Relaxed structures: Sc2C3N6

One point defect at a time was put into Sc2C3N6: C vacancy (site 1 of 2); N vacancy (site 1 of 3). The perfect cell has 33 atoms. Its lattice was held, and the atoms relaxed.

A neutral C vacancy (site 1 of 2) in Sc2C3N6 (C2/m), 33-atom cell, relaxed in r2SCAN:
{"group": "P-1", "cell": {"a": 6.158, "b": 7.034, "c": 8.649, "alpha": 105.05, "beta": 91.1, "gamma": 93.5}, "sites": [["C", "2i", 0.1641, 0.3366, 0.2499], ["C", "2i", 0.1658, 0.6643, 0.0809], ["C", "2i", 0.3507, 0.0032, 0.3287], ["C", "2i", 0.4977, 0.348, 0.5888], ["N", "2i", 0.0102, 0.3748, 0.3417], ["N", "2i", 0.0126, 0.6953, 0.1659], ["N", "2i", 0.0748, 0.9826, 0.9589], ["N", "2i", 0.1924, 0.0256, 0.4131], ["N", "2i", 0.317, 0.3068, 0.1647], ["N", "2i", 0.3248, 0.6241, 0.9952], ["N", "2i", 0.3391, 0.3879, 0.6757], ["N", "2i", 0.3482, 0.6861, 0.4946], ["N", "2i", 0.4898, 0.0202, 0.7574], ["Sc", "2i", 0.0029, 0.2659, 0.5643], ["Sc", "2i", 0.3184, 0.7295, 0.7723], ["Sc", "2i", 0.3336, 0.2784, 0.9025]]}

A neutral C vacancy (site 1 of 2) in Sc2C3N6 (C2/m), 33-atom cell, relaxed in PBEsol:
{"group": "P-1", "cell": {"a": 6.139, "b": 6.943, "c": 8.605, "alpha": 104.8, "beta": 91.46, "gamma": 93.92}, "sites": [["C", "2i", 0.1632, 0.3372, 0.2499], ["C", "2i", 0.166, 0.6645, 0.0799], ["C", "2i", 0.35, 0.0036, 0.3291], ["C", "2i", 0.497, 0.3482, 0.589], ["N", "2i", 0.009, 0.3762, 0.3425], ["N", "2i", 0.0124, 0.696, 0.1657], ["N", "2i", 0.0746, 0.9822, 0.9587], ["N", "2i", 0.1911, 0.0272, 0.4141], ["N", "2i", 0.3171, 0.3066, 0.1645], ["N", "2i", 0.3262, 0.6235, 0.9943], ["N", "2i", 0.3381, 0.389, 0.6767], ["N", "2i", 0.3486, 0.6867, 0.4951], ["N", "2i", 0.4902, 0.0215, 0.7576], ["Sc", "2i", 0.0024, 0.2657, 0.5646], ["Sc", "2i", 0.3192, 0.7289, 0.772], ["Sc", "2i", 0.334, 0.2785, 0.9026]]}

A neutral N vacancy (site 1 of 3) in Sc2C3N6 (C2/m), 33-atom cell, relaxed in r2SCAN:
32
Lattice="0.53 -3.5066 -5.0337 6.8118 1.7533 0.0209 -0.53 -7.0132 5.0337" pbc="T T T"
C 7.295 -1.748 -4.74
N 2.878 -1.78 -3.373
Sc 5.212 -1.757 -2.861
Sc 2.134 -3.517 -2.162
N 4.449 -7.002 -1.666
N 4.396 -3.51 -1.677
N 6.833 -1.757 -1.374
N 6.79 -5.238 -1.163
N 2.204 -8.745 -0.779
N 2.23 -1.755 -0.774
N 2.229 -5.27 -0.745
C 4.538 -7.008 -0.435
C 4.525 -3.506 -0.442
C 4.527 -0.009 -0.431
C 0.029 -3.516 -0.155
C 6.806 -5.247 0.061
C 2.252 -8.774 0.422
C 2.262 -1.736 0.431
C 2.305 -5.271 0.455
N 4.61 -7.031 0.77
N 4.595 -3.505 0.757
N 4.619 0.005 0.771
N 0.045 -3.519 1.066
N 0.011 -7.009 1.273
N 2.435 -5.267 1.689
N 2.335 -1.724 1.664
Sc 4.758 -5.252 2.207
Sc 4.823 -1.758 2.193
Sc 1.541 -7.004 2.85
Sc 1.478 -3.507 2.811
N 3.886 -7.021 3.371
N 6.177 -5.267 4.15

A neutral N vacancy (site 1 of 3) in Sc2C3N6 (C2/m), 33-atom cell, relaxed in PBEsol:
32
Lattice="0.5032 -3.4808 -5.0323 6.7213 1.7404 0.0476 -0.5032 -6.9615 5.0323" pbc="T T T"
C 7.091 -1.733 -4.701
N 2.833 -1.774 -3.351
Sc 5.179 -1.746 -2.873
Sc 2.124 -3.486 -2.132
N 4.368 -6.948 -1.667
N 4.351 -3.475 -1.673
N 6.742 -1.74 -1.345
N 6.686 -5.208 -1.141
N 2.168 -8.689 -0.77
N 2.197 -1.733 -0.759
N 2.197 -5.233 -0.733
C 4.458 -6.942 -0.429
C 4.479 -3.475 -0.431
C 4.46 -0.027 -0.431
C 0.037 -3.485 -0.148
C 6.715 -5.217 0.088
C 2.225 -8.718 0.438
C 2.276 -5.232 0.474
C 2.235 -1.714 0.451
N 4.54 -6.96 0.781
N 4.545 -3.479 0.776
N 4.553 -0.013 0.777
N 0.062 -3.487 1.08
N 0.025 -6.965 1.279
N 2.412 -5.227 1.714
N 2.315 -1.704 1.69
Sc 4.7 -5.212 2.225
Sc 4.77 -1.744 2.208
Sc 1.47 -3.482 2.821
Sc 1.526 -6.955 2.86
N 3.853 -6.979 3.363
N 6.103 -5.225 4.176
